Relaxed structures: AgGaTe2

In AgGaTe2, every Ag atom was replaced by K or Au. Each began in the structure of AgGaTe2, and the atoms and the lattice relaxed within its symmetry.

AgGaTe2 (I-42d), relaxed in rev-vdW-DF2 (VASP):
{"group": "I-42d", "cell": {"a": 6.353, "c": 12.222}, "sites": [["Ag", "4a", 0, 0, 0], ["Ga", "4b", 0, 0, 0.5], ["Te", "8d", 0.235, 0.75, 0.625]]}

AgGaTe2 (I-42d), relaxed in HISS (our DFT code):
{"group": "I-42d", "cell": {"a": 6.357, "c": 12.049}, "sites": [["Ag", "4a", 0, 0, 0], ["Ga", "4b", 0, 0, 0.5], ["Te", "8d", 0.2268, 0.75, 0.625]]}

KGaTe2 (I-42d), relaxed in HISS (our DFT code):
{"group": "I-42d", "cell": {"a": 7.799, "c": 9.542}, "sites": [["Ga", "4b", 0, 0, 0.5], ["K", "4a", 0, 0, 0], ["Te", "8d", 0.1619, 0.75, 0.625]]}

AuGaTe2 (I-42d), relaxed in rev-vdW-DF2 (VASP):
{"group": "I-42d", "cell": {"a": 6.281, "c": 12.356}, "sites": [["Au", "4a", 0, 0, 0], ["Ga", "4b", 0, 0, 0.5], ["Te", "8d", 0.2423, 0.75, 0.625]]}

AuGaTe2 (I-42d), relaxed in HISS (our DFT code):
{"group": "I-42d", "cell": {"a": 6.221, "c": 12.185}, "sites": [["Au", "4a", 0, 0, 0], ["Ga", "4b", 0, 0, 0.5], ["Te", "8d", 0.2361, 0.75, 0.625]]}

AuGaTe2 (I-42d), held on the lattice of AgGaTe2, relaxed in HISS (our DFT code):
{"group": "I-42d", "cell": {"a": 6.357, "c": 12.05}, "sites": [["Au", "4a", 0, 0, 0], ["Ga", "4b", 0, 0, 0.5], ["Te", "8d", 0.2353, 0.75, 0.625]]}
